Relaxed structures: CaAuInGa

Films of CaAuInGa were cut with (100) or (110) faces. Each has the bulk's composition, and bare surfaces. Indices refer to the conventional cell of the ordered crystal (C2/m). The in-plane lattice was held at the bulk's, and all atoms relaxed.

CaAuInGa (C2/m), relaxed in r2SCAN:
{"group": "C2/m", "cell": {"a": 10.537, "b": 4.525, "c": 7.247, "beta": 92.38}, "sites": [["Au", "4i", 0.2065, 0, 0.7179], ["Ca", "4i", 0.0826, 0, 0.2737], ["Ga", "4i", 0.1234, 0.5, 0.5548], ["In", "4i", 0.1374, 0.5, 0.9475]]}

The (100) surface of CaAuInGa (C2/m), 10.4 Å film, relaxed in r2SCAN:
16
Lattice="4.526 0 0 0 7.2453 0 0 0 21.7319" pbc="T T F"
Ca 0 1.966 6.553
In 2.263 6.781 6.941
Ga 2.263 3.97 7.067
Au 0 5.116 7.791
Au 2.263 1.858 8.749
In 0 0.2 9.405
Ga 0 3.073 9.56
Ca 2.263 5.15 10.057
Ca 2.263 1.676 11.675
Ga 0 3.753 12.172
In 0 6.626 12.327
Au 2.263 4.968 12.983
Au 0 1.71 13.941
Ga 2.263 2.856 14.665
In 2.263 0.045 14.791
Ca 0 4.86 15.179

The (110) surface of CaAuInGa (C2/m), 8.2 Å film, relaxed in r2SCAN:
16
Lattice="7.2453 -0.0051 0 -0.2137 5.7303 0 0 0 20.5721" pbc="T T F"
Ca 2.089 0.88 6.608
Au 5.02 2.089 7.257
In 0.225 3.507 7.376
Ga 2.997 3.679 7.614
In 6.842 0.379 8.638
Ga 3.994 0.205 8.747
Au 1.867 1.95 9.493
Ca 5.142 3.151 9.958
Ca 1.678 4.732 10.615
Au 5.168 0.203 11.079
Ga 3.04 1.948 11.825
In 0.192 1.774 11.934
Ga 3.824 4.204 12.958
In 6.595 4.376 13.196
Au 2.014 0.064 13.315
Ca 4.945 1.273 13.964

The (110) surface of CaAuInGa (C2/m), 8.2 Å film, relaxed in PBEsol:
16
Lattice="7.196 0 0 -0.2082 5.686 0 0 0 20.5721" pbc="T T F"
Ca 2.066 0.867 6.628
Au 4.98 2.067 7.264
In 0.213 3.472 7.405
Ga 2.974 3.654 7.629
In 6.792 0.376 8.657
Ga 3.94 0.223 8.774
Au 1.853 1.927 9.485
Ca 5.122 3.143 9.948
Ca 1.657 4.684 10.624
Au 5.135 0.214 11.087
Ga 3.047 1.919 11.799
In 0.196 1.765 11.915
Ga 3.805 4.173 12.943
In 6.567 4.356 13.167
Au 2.008 0.074 13.308
Ca 4.922 1.274 13.944
